Relaxed structures: BaAl2HfO6

In BaAl2HfO6, every Al atom was replaced by Sc, Ga or Bi. Each began in the structure of BaAl2HfO6, and the atoms and the lattice relaxed within its symmetry.

BaAl2HfO6 (P4/mmm), unstable to distortion according to a learned potential, relaxed in r2SCAN (VASP):
{"group": "P4/mmm", "cell": {"a": 3.735, "c": 7.439}, "sites": [["Al", "2g", 0, 0, 0.2592], ["Ba", "1c", 0.5, 0.5, 0], ["Hf", "1d", 0.5, 0.5, 0.5], ["O", "1a", 0, 0, 0], ["O", "1b", 0, 0, 0.5], ["O", "4i", 0, 0.5, 0.2894]]}

BaSc2HfO6 (P4/mmm), unstable to distortion according to a learned potential, relaxed in r2SCAN (VASP):
{"group": "P4/mmm", "cell": {"a": 3.975, "c": 8.153}, "sites": [["Ba", "1c", 0.5, 0.5, 0], ["Hf", "1d", 0.5, 0.5, 0.5], ["O", "1a", 0, 0, 0], ["O", "1b", 0, 0, 0.5], ["O", "4i", 0, 0.5, 0.3079], ["Sc", "2g", 0, 0, 0.2623]]}

BaGa2HfO6 (P4/mmm), unstable to distortion according to a learned potential, relaxed in PBEsol (VASP):
{"group": "P4/mmm", "cell": {"a": 3.812, "c": 7.691}, "sites": [["Ba", "1c", 0.5, 0.5, 0], ["Ga", "2g", 0, 0, 0.2558], ["Hf", "1d", 0.5, 0.5, 0.5], ["O", "1a", 0, 0, 0], ["O", "1b", 0, 0, 0.5], ["O", "4i", 0, 0.5, 0.2963]]}

BaSc2HfO6 (P4/mmm), held on the lattice of BaAl2HfO6, relaxed in r2SCAN (VASP):
{"group": "P4/mmm", "cell": {"a": 3.735, "c": 7.439}, "sites": [["Ba", "1c", 0.5, 0.5, 0], ["Hf", "1d", 0.5, 0.5, 0.5], ["O", "1a", 0, 0, 0], ["O", "1b", 0, 0, 0.5], ["O", "4i", 0, 0.5, 0.3042], ["Sc", "2g", 0, 0, 0.2529]]}
